Crystal record: Ti3Ru2Cu (P-3m1)

This crystal was built from Ti3Co2Cu (P-3m1; itself made from TiCo by substitution) by replacing Co by Ru.

We optimised the atoms and lattice with plane-wave r2SCAN in VASP, keeping the symmetry. We then ran WC (GPAW) on the result. For comparison we relaxed it with PBEsol (VASP) and the machine-learned potential MACE-MPA-0.

Computing times, on virtual CPUs of a shared Intel Xeon server
Method | k-points | One run
r2SCAN (VASP) | 11×11×8 | not given
r2SCAN (GPAW) | 11×11×8 | 3.4 min on 8 CPUs
PBEsol (VASP) | 11×11×8 | not given
WC (GPAW) | 11×11×8 | 4.7 min on 2 CPUs
SCAN+rVV10 (VASP) | 11×11×8 | not given
LAK (VASP) | 11×11×8 | not given
MACE-MPA-0 | n/a | under 1 s on 1 CPU
One run is the wall time to compute the 6-atom cell from scratch, at fixed geometry with those k-points, plus any analysis of its bands, orbitals and charges, which differs between methods.

The density of states is a broadened average over interpolated bands, and can be 20% or more from the value at the Fermi level itself.

data_Ti3Ru2Cu
_symmetry_space_group_name_H-M 'P-3m1'
_symmetry_Int_Tables_number 164
_cell_length_a 4.338
_cell_length_b 4.338
_cell_length_c 5.309
_cell_angle_alpha 90
_cell_angle_beta 90
_cell_angle_gamma 120
loop_
_atom_site_label
_atom_site_fract_x
_atom_site_fract_y
_atom_site_fract_z
Ti1 0.3333 0.6667 0.1689
Ti2 0 0 0.5
Ru1 0.6667 0.3333 0.3286
Cu1 0 0 0

Formation energy (eV/atom): r2SCAN gives −0.566, PBEsol gives −0.503, MACE-MPA-0 gives −0.496
Volume per atom (Å³): r2SCAN gives 14.42, PBEsol gives 14.08, MACE-MPA-0 gives 14.54
Bulk modulus (GPa): MACE-MPA-0 gives 181
Density of states at E_F (states/eV per atom): r2SCAN gives 0.54, PBEsol gives 0.60, WC gives 0.61

It has no band gap in r2SCAN.

At 0 K, MACE-MPA-0 finds no imaginary vibration in a supercell of 48 atoms.